Computed properties of Sn3Se5Te (Cm)

This crystal was modelled from Mo3Se5Te (Cm; itself made from MoSe2 by substitution) by replacing Mo by Sn.

How was it computed?
Structure relaxed by rev-vdW-DF2 in the program VASP.

Computing times, on virtual CPUs of a shared Intel Xeon server
Method | k-points | One run
rev-vdW-DF2 (VASP) | 10×10×10 | 3.4 min on 16 CPUs
r2SCAN+D3(BJ) (VASP) | 10×10×10 | 4.9 min on 16 CPUs
One run is the wall time to compute the 9-atom cell from scratch, at fixed geometry with those k-points, plus any analysis of its bands, orbitals and charges, which differs between methods.

The cell's proportions changed by 37% as it relaxed. A machine-learned potential finds that this structure, once disturbed, distorts and gains at least 144 meV per atom. The density of states is a broadened average over interpolated bands, and can be 20% or more from the value at the Fermi level itself.

Where are the atoms?
The crystal is monoclinic (Cm). Its primitive cell in JSON:
{"lattice_angstrom": [[0.0, -3.9325, 0.0], [-6.0234, 1.9663, -0.5465], [-1.8089, 1.9663, -10.2061]], "species": ["Se", "Se", "Se", "Se", "Se", "Sn", "Sn", "Sn", "Te"], "fractional": [[0.6871, 0.2974, 0.0768], [0.0997, 0.7141, 0.4853], [0.3578, 0.3192, 0.3965], [0.7518, 0.6938, 0.8098], [0.0197, 0.2976, 0.7418], [0.1219, 0.0132, 0.2306], [0.7763, 0.9944, 0.5582], [0.434, 0.9905, 0.8775], [0.417, 0.6769, 0.1571]]}

What does the calculation predict?
Property | rev-vdW-DF2
Formation energy (eV/atom) | −0.130
Volume per atom (Å³) | 26.43
Density of states at E_F (states/eV per atom) | 0.51

It has no band gap in rev-vdW-DF2, and the states at the Fermi level are mainly Se p.